Relaxed structures: SnSiO4

One point defect at a time was put into SnSiO4: O vacancy (next to 2 Si and 1 Sn); Si vacancy; Sn-on-Si antisite. The perfect cell has 24 atoms. Its lattice was held, and the atoms relaxed.

A neutral O vacancy (next to 2 Si and 1 Sn) in SnSiO4 (P-421m), 24-atom cell, relaxed in PBE:
23
Lattice="-4.5253 4.5253 0 -4.5253 -4.5253 0 4.5253 0 5.9664" pbc="T T T"
O -5.971 -0.947 0.522
O -1.305 -0.944 0.543
O -7.735 0.817 0.522
O -3.207 0.958 0.543
Si -4.526 -2.263 0.723
Si -4.682 2.106 0.768
O -3.634 -1.372 2.01
O -3.798 2.99 2.022
Sn -2.163 0.099 2.133
O -5.437 1.351 2.118
O -0.745 1.518 2.083
Sn -6.889 -0.101 2.178
Sn -0.034 -2.296 3.816
O -1.427 -0.794 3.89
O 1.36 0.747 3.887
O -3.056 0.836 3.89
O -1.516 3.622 3.887
Sn 0.386 2.648 4.027
Si 2.225 -0.037 5.218
Si -2.084 0.178 5.257
O -0.954 -3.216 5.366
O 0.885 -1.377 5.406
O -0.911 1.351 5.406
